Relaxed structures: LaPt5

Biaxial strain was applied to LaPt5 in the (0001) plane. Positive strain is tensile. The atoms and the rest of the lattice relaxed, so that the only stress is the imposed one.

LaPt5 (P6/mmm), -3% biaxial strain in the (0001) plane, relaxed in PBEsol (GPAW):
{"group": "P6/mmm", "cell": {"a": 5.221, "c": 4.472}, "sites": [["La", "1a", 0, 0, 0], ["Pt", "2c", "1/3", "2/3", 0], ["Pt", "3g", 0, 0.5, 0.5]]}

LaPt5 (P6/mmm), -1.5% biaxial strain in the (0001) plane, relaxed in PBEsol (GPAW):
{"group": "P6/mmm", "cell": {"a": 5.302, "c": 4.421}, "sites": [["La", "1a", 0, 0, 0], ["Pt", "2c", "1/3", "2/3", 0], ["Pt", "3g", 0, 0.5, 0.5]]}

LaPt5 (P6/mmm), +1.5% biaxial strain in the (0001) plane, relaxed in PBEsol (GPAW):
{"group": "P6/mmm", "cell": {"a": 5.464, "c": 4.332}, "sites": [["La", "1a", 0, 0, 0], ["Pt", "2c", "1/3", "2/3", 0], ["Pt", "3g", 0, 0.5, 0.5]]}

LaPt5 (P6/mmm), +3% biaxial strain in the (0001) plane, relaxed in PBEsol (GPAW):
{"group": "P6/mmm", "cell": {"a": 5.544, "c": 4.286}, "sites": [["La", "1a", 0, 0, 0], ["Pt", "2c", "1/3", "2/3", 0], ["Pt", "3g", 0, 0.5, 0.5]]}

LaPt5 (P6/mmm), +3% biaxial strain in the (0001) plane, other dimensions held, relaxed in PBEsol (GPAW):
{"group": "P6/mmm", "cell": {"a": 5.544, "c": 4.376}, "sites": [["La", "1a", 0, 0, 0], ["Pt", "2c", "1/3", "2/3", 0], ["Pt", "3g", 0, 0.5, 0.5]]}
